Relaxed structures: Pb5Sn3Se8

One point defect at a time was put into Pb5Sn3Se8: Se vacancy (site 3 of 5); Se-on-Pb antisite (site 3 of 3). The perfect cell has 32 atoms. Its lattice was held, and the atoms relaxed.

Pb5Sn3Se8 (P2/m), relaxed in PBEsol (VASP):
{"group": "P2/m", "cell": {"a": 8.546, "b": 6.065, "c": 9.529, "beta": 116.64}, "sites": [["Pb", "1g", 0.5, 0, 0.5], ["Pb", "2m", 0.2514, 0, 0.0054], ["Pb", "2n", 0.3766, 0.5, 0.7542], ["Se", "1f", 0, 0.5, 0.5], ["Se", "1h", 0.5, 0.5, 0.5], ["Se", "2m", 0.1204, 0, 0.2537], ["Se", "2m", 0.3665, 0, 0.7465], ["Se", "2n", 0.2379, 0.5, 0.9997], ["Sn", "1c", 0, 0, 0.5], ["Sn", "2n", 0.1263, 0.5, 0.2544]]}

A neutral Se vacancy (site 3 of 5) in Pb5Sn3Se8 (P2/m), 32-atom cell, spin-polarized, relaxed in PBEsol (VASP):
{"group": "C2/m", "cell": {"a": 17.093, "b": 12.13, "c": 9.529, "beta": 116.64}, "sites": [["Pb", "4f", 0.25, 0.25, 0.5], ["Pb", "4i", 0.0559, 0.5, 0.2643], ["Pb", "4i", 0.0614, 0, 0.2453], ["Pb", "8j", 0.1272, 0.2509, 0.0067], ["Se", "2c", 0, 0, 0.5], ["Se", "4i", 0.1211, 0.5, 0.025], ["Se", "4i", 0.1449, 0, 0.012], ["Se", "4i", 0.2484, 0.5, 0.5163], ["Se", "8j", 0.0608, 0.248, 0.2544], ["Se", "8j", 0.1841, 0.2479, 0.7472], ["Sn", "4h", 0, 0.248, 0.5], ["Sn", "4i", 0.1807, 0.5, 0.7441], ["Sn", "4i", 0.1921, 0, 0.7499]]}

A neutral Se-on-Pb antisite (site 3 of 3) in Pb5Sn3Se8 (P2/m), 32-atom cell, spin-polarized, relaxed in PBEsol (VASP):
32
Lattice="-4.2732 0 8.5173 8.5464 6.0652 0 -8.5464 6.0652 0" pbc="T T T"
Se 2.044 3.031 0.018
Se 2.044 9.109 0.018
Pb -6.468 6.07 0.06
Pb -2.153 6.07 0.052
Pb 6.345 6.07 0.123
Pb -4.297 3.032 2.085
Se 4.235 6.07 2.058
Pb -4.297 9.108 2.085
Sn -0.046 2.993 2.171
Se -8.573 6.07 2.235
Se -4.336 6.07 2.161
Se 0.132 6.07 2.17
Sn -0.046 9.147 2.171
Pb -2.14 6.07 4.245
Sn 2.086 6.07 4.208
Se -6.389 3.04 4.26
Se -2.134 3.034 4.261
Sn -6.51 6.07 4.292
Se -6.389 9.1 4.26
Se -2.134 9.106 4.261
Se 6.111 6.07 4.623
Se 4.339 6.07 6.218
Sn -4.302 3.123 6.317
Se -4.316 6.07 6.329
Se 0.137 6.07 6.31
Sn -4.302 9.017 6.317
Pb -0.044 3.004 6.411
Pb -0.044 9.136 6.411
Se -8.406 6.07 6.486
Se -6.274 3.025 8.494
Pb -2.132 6.07 8.504
Se -6.274 9.115 8.494
